Crystal record: HgZn3S2Se2 (Amm2)

The starting structure is that of CdZn3Se4 (Amm2), with Cd replaced by Hg and half of the Se replaced by S in one ordered arrangement.

PBEsol: plane-wave DFT (Quantum ESPRESSO), gave the structure
PET-OMat-S: machine-learned potential, relaxed for itself

Computing times, on virtual CPUs of a shared server
Method | k-points | One run
PBEsol (Quantum ESPRESSO) | 6×4×4 | 2.8 min on 4 CPUs
mBJ (VASP) | 6×4×4 | not given
HSE06 (VASP) | 3×2×2 | not given
PET-OMat-S | n/a | under 1 s on 1 CPU
One run is the wall time to compute the 8-atom cell from scratch, at fixed geometry with those k-points, plus any analysis of its bands, orbitals and charges, which differs between methods.

The formation energy's elemental references include the S8 molecule.

Property | PBEsol | PET-OMat-S
Formation energy (eV/atom) | −0.573 | −0.582
Bulk modulus (GPa) | n/a | 56
Shear modulus (GPa) | n/a | 25

At 0 K, PBEsol finds no imaginary vibration at the zone centre.

The crystal is orthorhombic (Amm2). Its primitive cell in extended XYZ format, in Å:
8
Lattice="3.974 0 0 0 3.9622 5.637 0 -3.9622 5.637" pbc="T T T"
S 1.987 0 4.061
S 1.987 0 9.865
Zn 0 0 11.183
Zn 1.987 -2.003 2.889
Zn 1.987 2.003 2.889
Se 0 -2.089 7.125
Se 0 2.089 7.125
Hg 0 0 5.595

Zn has 2 S at 2.32 to 2.38 and 2 Se at 2.43 to 2.45 Å; Hg has 2 S at 2.51 and 2 Se at 2.59 Å.